Relaxed structures: W5Ge3

One point defect at a time was put into W5Ge3: Ge vacancy; W-on-Ge antisite; W vacancy (8-fold site). The perfect cell has 32 atoms. Its lattice was held, and the atoms relaxed.

A neutral Ge vacancy in W5Ge3 (P63/mcm), 32-atom cell, relaxed in PBEsol:
{"group": "Amm2", "cell": {"a": 10.288, "b": 12.756, "c": 7.365}, "sites": [["Ge", "2a", 0, 0, 0.6079], ["Ge", "4c", 0.2576, 0, 0.4008], ["Ge", "4d", 0, 0.2005, 0.2031], ["Ge", "4e", 0.5, 0.1931, 0.1838], ["Ge", "8f", 0.2534, 0.201, 0.802], ["W", "2a", 0, 0, 0.2236], ["W", "2b", 0.5, 0, 0.2531], ["W", "4c", 0.2478, 0, 0.7786], ["W", "4d", 0, 0.1146, 0.8941], ["W", "4e", 0.5, 0.0977, 0.855], ["W", "8f", 0.1258, 0.1651, 0.5019], ["W", "8f", 0.251, 0.114, 0.1117], ["W", "8f", 0.38, 0.1614, 0.5049]]}

A neutral W-on-Ge antisite in W5Ge3 (P63/mcm), 32-atom cell, relaxed in PBEsol:
{"group": "Amm2", "cell": {"a": 10.288, "b": 12.756, "c": 7.365}, "sites": [["Ge", "2a", 0, 0, 0.6038], ["Ge", "4c", 0.2648, 0, 0.4099], ["Ge", "4d", 0, 0.2003, 0.197], ["Ge", "4e", 0.5, 0.1958, 0.2001], ["Ge", "8f", 0.246, 0.1963, 0.8031], ["W", "2a", 0, 0, 0.2107], ["W", "2b", 0.5, 0, 0.2192], ["W", "2b", 0.5, 0, 0.5894], ["W", "4c", 0.2534, 0, 0.7706], ["W", "4d", 0, 0.1154, 0.8883], ["W", "4e", 0.5, 0.1154, 0.881], ["W", "8f", 0.125, 0.1654, 0.495], ["W", "8f", 0.2493, 0.1092, 0.1206], ["W", "8f", 0.375, 0.1741, 0.5021]]}

A neutral W vacancy (8-fold site) in W5Ge3 (P63/mcm), 32-atom cell, relaxed in PBEsol:
{"group": "P312", "cell": {"a": 7.365, "c": 10.288}, "sites": [["Ge", "6l", 0.4047, 0.0025, 0.3709], ["Ge", "6l", 0.4076, 0.0164, 0.8907], ["W", "1c", "1/3", "2/3", 0], ["W", "1d", "1/3", "2/3", 0.5], ["W", "1f", "2/3", "1/3", 0.5], ["W", "2h", "1/3", "2/3", 0.2468], ["W", "2i", "2/3", "1/3", 0.2383], ["W", "6l", 0.0019, 0.2276, 0.6183], ["W", "6l", 0.0057, 0.2294, 0.1398]]}
